Tl2InI3 (Cmmm)

This crystal was built from Tl2InBr3 (Cmmm; itself made from TlBr by substitution) by replacing Br by I.

How was it computed?
Structure relaxed by PBEsol in the program Quantum ESPRESSO. Also run on that structure: the hybrid HSE06@PBE (GPAW). Relaxed separately: the machine-learned potential PET-MAD-S 1.6.

Computing times, on virtual CPUs of a shared server
Method | k-points | One run
PBEsol (Quantum ESPRESSO) | 5×5×7 | 2.2 min on 6 CPUs
mBJ (VASP) | 5×5×7 | not given
HSE06@PBE (GPAW) | 3×3×4 | not given
PET-MAD-S 1.6 | n/a | under 1 s on 1 CPU
One run is the wall time to compute the 6-atom cell from scratch, at fixed geometry with those k-points, plus any analysis of its bands, orbitals and charges, which differs between methods.

A machine-learned potential finds that this structure, once disturbed, distorts and gains at least 22 meV per atom. The HSE06@PBE k-mesh misses a band edge, which was reached by a step of 0.43 eV along the PBEsol bands. Spin-orbit coupling is left out of the properties listed below, though the crystal holds I and Tl. The formation energy's elemental references include the I2 molecule.

Where are the atoms?
The crystal is orthorhombic (Cmmm). Its primitive cell in extended XYZ format, in Å:
6
Lattice="2.9122 -8.7394 0 2.9122 8.7394 0 0 0 4.1182" pbc="T T T"
I 2.912 5.838 2.059
I 2.912 0 2.059
I 2.912 -5.838 2.059
In 0 0 0
Tl 2.912 2.917 0
Tl 2.912 -2.917 0

Tl has 8 I at 3.57 Å; In has 8 I at 3.56 to 3.57 Å.

What does the calculation predict?
Method | Band gap (eV) | Formation energy (eV/atom) | Volume per atom (Å³) | Bulk modulus (GPa)
PBEsol | 0.83 | −0.664 | 34.94 | n/a
HSE06@PBE | 1.35 | n/a | n/a | n/a
PET-MAD-S 1.6 | n/a | −0.790 | 38.27 | 18

In PBEsol the gap is indirect; the valence edge is mainly I p and In s; the conduction edge is mainly Tl p and In p.

What is known of its stability?
At 0 K, PET-MAD-S 1.6 finds it unstable, with imaginary vibration at the zone centre (down to 30i cm⁻¹).